Crystal record: SrSc4Ga5 (P4/mmm)

SrSc4Ga5 was modelled from CaSc4Ga5 (P4/mmm) by replacing Ca by Ba, then replacing Ba by Sr.

r2SCAN: meta-GGA DFT (VASP), gave the structure
PBEsol: plane-wave DFT (VASP), relaxed for itself
WC+SOC: plane-wave DFT with the Wu-Cohen GGA (GPAW), at the r2SCAN geometry
PET-OMAD-S: machine-learned potential, relaxed for itself

Computing times, on virtual CPUs of a shared Intel Xeon server
Method | k-points | One run
r2SCAN (VASP) | 9×9×2 | not given
r2SCAN (GPAW) | 9×9×2 | 5.7 min on 8 CPUs
PBEsol (VASP) | 9×9×2 | not given
WC+SOC (GPAW) | 9×9×2 | 8.5 min on 2 CPUs
PET-OMAD-S | n/a | under 1 s on 1 CPU
One run is the wall time to compute the 10-atom cell from scratch, at fixed geometry with those k-points, plus any analysis of its bands, orbitals and charges, which differs between methods.

The density of states is a broadened average over interpolated bands, and can be 20% or more from the value at the Fermi level itself.

Property | Method and value
Formation energy (eV/atom) | r2SCAN gives −0.582, PBEsol gives −0.566, PET-OMAD-S gives −0.567
Volume per atom (Å³) | r2SCAN gives 20.43, PBEsol gives 19.76, PET-OMAD-S gives 19.72
Bulk modulus (GPa) | PET-OMAD-S gives 67
Density of states at E_F (states/eV per atom) | r2SCAN gives 0.47, PBEsol gives 0.50, WC+SOC gives 0.53

It has no band gap in r2SCAN, and the states at the Fermi level are mainly Sc d. With 12×12×3 k-points in place of 9×9×2, r2SCAN gives a density of states at E_F of 0.52 states/eV per atom.

At 0 K, PET-OMAD-S finds a vibration that is very soft or unstable.

The crystal is tetragonal (P4/mmm). Its primitive cell in fractional coordinates:
a, b, c = 3.462, 3.462, 17.043 Å; α, β, γ = 90°, 90°, 90°
Sr 0 0 0
Sc 0 0 0.2187
Sc 0 0 0.7813
Sc 0 0 0.4065
Sc 0 0 0.5935
Ga 0.5 0.5 0.5
Ga 0.5 0.5 0.13
Ga 0.5 0.5 0.87
Ga 0.5 0.5 0.3132
Ga 0.5 0.5 0.6868